Computed properties of AgCu2Al5 (Cm)

The starting structure is that of Al (Fm-3m), with 1/4 of the Al replaced by Cu and 1/8 of the Al replaced by Ag in one ordered arrangement.

Method
The geometry is from r2SCAN (500 eV cutoff) under symmetry constraints. Values from the hybrid HSE06, PBEsol and the machine-learned potential MACE-MPA-0 follow a separate relaxation.

Computing times, on virtual CPUs of a shared AMD EPYC server
Method | k-points | One run
r2SCAN | 13×13×4 | 3 min on 1 CPU
PBEsol | 13×13×4 | 1.7 min on 1 CPU
r2SCAN+rVV10 | 13×13×4 | 1.7 min on 1 CPU
HSE06 | 11×11×3 | 2.3 min on 6 CPUs
MACE-MPA-0 | n/a | under 1 s on 1 CPU
One run is the wall time to compute the 8-atom cell from scratch, at fixed geometry with those k-points, plus any analysis of its bands, orbitals and charges, which differs between methods.

HSE06 tends to make a metal's bands too wide and its moments too large, so a GGA is often nearer to measurement. The density of states is a broadened average over interpolated bands, and can be 20% or more from the value at the Fermi level itself.

Structure
The crystal is monoclinic (Cm). Its primitive cell in extended XYZ format, in Å:
8
Lattice="4.4977 -1.4024 -0.0555 4.4977 1.4024 -0.0555 -1.7496 0 9.3758" pbc="T T T"
Al 0.13 0 0.289
Al 1.515 0 3.19
Al 5.585 0 5.714
Al 3.158 0 7.068
Al 0.77 0 8.309
Cu 6.647 0 1.046
Cu 4.022 0 2.246
Ag 8.031 0 4.51

Properties
Formation energy (eV/atom): r2SCAN gives −0.066, HSE06 gives −0.074, PBEsol gives −0.089, MACE-MPA-0 gives −0.072
Volume per atom (Å³): r2SCAN gives 14.75, HSE06 gives 15.12, PBEsol gives 14.74, MACE-MPA-0 gives 15.11
Bulk modulus (GPa): r2SCAN gives 109, PBEsol gives 105, MACE-MPA-0 gives 92
Density of states at E_F (states/eV per atom): r2SCAN gives 0.28, HSE06 gives 0.24, PBEsol gives 0.29
Shear modulus (GPa): r2SCAN gives 56, PBEsol gives 53, MACE-MPA-0 gives 25
Debye temperature from elasticity (K): r2SCAN gives 443, PBEsol gives 433, MACE-MPA-0 gives 300

It has no band gap in r2SCAN. It has none in HSE06 either.

Stability
At 0 K, PBEsol finds no imaginary vibration at the zone centre.